Relaxed structures: SrCaCu2Ga2

In SrCaCu2Ga2, every Sr atom was replaced by Ba or La. Each began in the structure of SrCaCu2Ga2, and the atoms and the lattice relaxed within its symmetry.

SrCaCu2Ga2 (P-3m1), relaxed in PBEsol (our DFT code):
{"group": "P-3m1", "cell": {"a": 4.362, "c": 7.677}, "sites": [["Ca", "1b", 0, 0, 0.5], ["Cu", "2d", "1/3", "2/3", 0.2856], ["Ga", "2d", "1/3", "2/3", 0.7168], ["Sr", "1a", 0, 0, 0]]}

SrCaCu2Ga2 (P-3m1), relaxed in optB88-vdW (VASP):
{"group": "P-3m1", "cell": {"a": 4.399, "c": 7.86}, "sites": [["Ca", "1b", 0, 0, 0.5], ["Cu", "2d", "1/3", "2/3", 0.279], ["Ga", "2d", "1/3", "2/3", 0.7229], ["Sr", "1a", 0, 0, 0]]}

SrCaCu2Ga2 (P-3m1), relaxed in vdW-DF3-opt1 (Quantum ESPRESSO):
{"group": "P-3m1", "cell": {"a": 4.353, "c": 7.654}, "sites": [["Ca", "1b", 0, 0, 0.5], ["Cu", "2d", "1/3", "2/3", 0.2826], ["Ga", "2d", "1/3", "2/3", 0.7194], ["Sr", "1a", 0, 0, 0]]}

SrCaCu2Ga2 (P-3m1), relaxed in r2SCAN+D3(BJ)+SOC (our DFT code):
{"group": "P-3m1", "cell": {"a": 4.322, "c": 7.939}, "sites": [["Ca", "1b", 0, 0, 0.5], ["Cu", "2d", "1/3", "2/3", 0.2789], ["Ga", "2d", "1/3", "2/3", 0.7235], ["Sr", "1a", 0, 0, 0]]}

BaCaCu2Ga2 (P-3m1), relaxed in PBEsol (our DFT code):
{"group": "P-3m1", "cell": {"a": 4.427, "c": 7.873}, "sites": [["Ba", "1a", 0, 0, 0], ["Ca", "1b", 0, 0, 0.5], ["Cu", "2d", "1/3", "2/3", 0.3086], ["Ga", "2d", "1/3", "2/3", 0.6971]]}

BaCaCu2Ga2 (P-3m1), relaxed in optB88-vdW (VASP):
{"group": "P-3m1", "cell": {"a": 4.458, "c": 8.104}, "sites": [["Ba", "1a", 0, 0, 0], ["Ca", "1b", 0, 0, 0.5], ["Cu", "2d", "1/3", "2/3", 0.3009], ["Ga", "2d", "1/3", "2/3", 0.7045]]}

BaCaCu2Ga2 (P-3m1), relaxed in vdW-DF3-opt1 (Quantum ESPRESSO):
{"group": "P-3m1", "cell": {"a": 4.415, "c": 7.883}, "sites": [["Ba", "1a", 0, 0, 0], ["Ca", "1b", 0, 0, 0.5], ["Cu", "2d", "1/3", "2/3", 0.3058], ["Ga", "2d", "1/3", "2/3", 0.6994]]}

BaCaCu2Ga2 (P-3m1), relaxed in r2SCAN+D3(BJ)+SOC (our DFT code):
{"group": "P-3m1", "cell": {"a": 4.451, "c": 7.886}, "sites": [["Ba", "1a", 0, 0, 0], ["Ca", "1b", 0, 0, 0.5], ["Cu", "2d", "1/3", "2/3", 0.3122], ["Ga", "2d", "1/3", "2/3", 0.6941]]}

LaCaCu2Ga2 (P-3m1), relaxed in PBEsol (our DFT code):
{"group": "P-3m1", "cell": {"a": 4.285, "c": 7.854}, "sites": [["Ca", "1b", 0, 0, 0.5], ["Cu", "2d", "1/3", "2/3", 0.2592], ["Ga", "2d", "1/3", "2/3", 0.7452], ["La", "1a", 0, 0, 0]]}

LaCaCu2Ga2 (P-3m1), relaxed in optB88-vdW (VASP):
{"group": "P-3m1", "cell": {"a": 4.338, "c": 7.943}, "sites": [["Ca", "1b", 0, 0, 0.5], ["Cu", "2d", "1/3", "2/3", 0.2628], ["Ga", "2d", "1/3", "2/3", 0.7442], ["La", "1a", 0, 0, 0]]}

LaCaCu2Ga2 (P-3m1), relaxed in vdW-DF3-opt1 (Quantum ESPRESSO):
{"group": "P-3m1", "cell": {"a": 4.284, "c": 7.813}, "sites": [["Ca", "1b", 0, 0, 0.5], ["Cu", "2d", "1/3", "2/3", 0.2626], ["Ga", "2d", "1/3", "2/3", 0.7424], ["La", "1a", 0, 0, 0]]}

LaCaCu2Ga2 (P-3m1), relaxed in r2SCAN+D3(BJ)+SOC (our DFT code):
{"group": "P-3m1", "cell": {"a": 4.29, "c": 7.912}, "sites": [["Ca", "1b", 0, 0, 0.5], ["Cu", "2d", "1/3", "2/3", 0.2628], ["Ga", "2d", "1/3", "2/3", 0.7418], ["La", "1a", 0, 0, 0]]}

LaCaCu2Ga2 (P-3m1), held on the lattice of SrCaCu2Ga2, relaxed in r2SCAN (our DFT code):
{"group": "P-3m1", "cell": {"a": 4.317, "c": 8.192}, "sites": [["Ca", "1b", 0, 0, 0.5], ["Cu", "2d", "1/3", "2/3", 0.2593], ["Ga", "2d", "1/3", "2/3", 0.7462], ["La", "1a", 0, 0, 0]]}

LaCaCu2Ga2 (P-3m1), held on the lattice of SrCaCu2Ga2, relaxed in PBEsol (our DFT code):
{"group": "P-3m1", "cell": {"a": 4.362, "c": 7.675}, "sites": [["Ca", "1b", 0, 0, 0.5], ["Cu", "2d", "1/3", "2/3", 0.2579], ["Ga", "2d", "1/3", "2/3", 0.7452], ["La", "1a", 0, 0, 0]]}

LaCaCu2Ga2 (P-3m1), held on the lattice of SrCaCu2Ga2, relaxed in optB88-vdW (VASP):
{"group": "P-3m1", "cell": {"a": 4.397, "c": 7.869}, "sites": [["Ca", "1b", 0, 0, 0.5], ["Cu", "2d", "1/3", "2/3", 0.2614], ["Ga", "2d", "1/3", "2/3", 0.7445], ["La", "1a", 0, 0, 0]]}

LaCaCu2Ga2 (P-3m1), held on the lattice of SrCaCu2Ga2, relaxed in vdW-DF3-opt1 (Quantum ESPRESSO):
{"group": "P-3m1", "cell": {"a": 4.353, "c": 7.653}, "sites": [["Ca", "1b", 0, 0, 0.5], ["Cu", "2d", "1/3", "2/3", 0.2619], ["Ga", "2d", "1/3", "2/3", 0.7416], ["La", "1a", 0, 0, 0]]}

LaCaCu2Ga2 (P-3m1), held on the lattice of SrCaCu2Ga2, relaxed in r2SCAN+D3(BJ)+SOC (our DFT code):
{"group": "P-3m1", "cell": {"a": 4.322, "c": 7.935}, "sites": [["Ca", "1b", 0, 0, 0.5], ["Cu", "2d", "1/3", "2/3", 0.2616], ["Ga", "2d", "1/3", "2/3", 0.7427], ["La", "1a", 0, 0, 0]]}
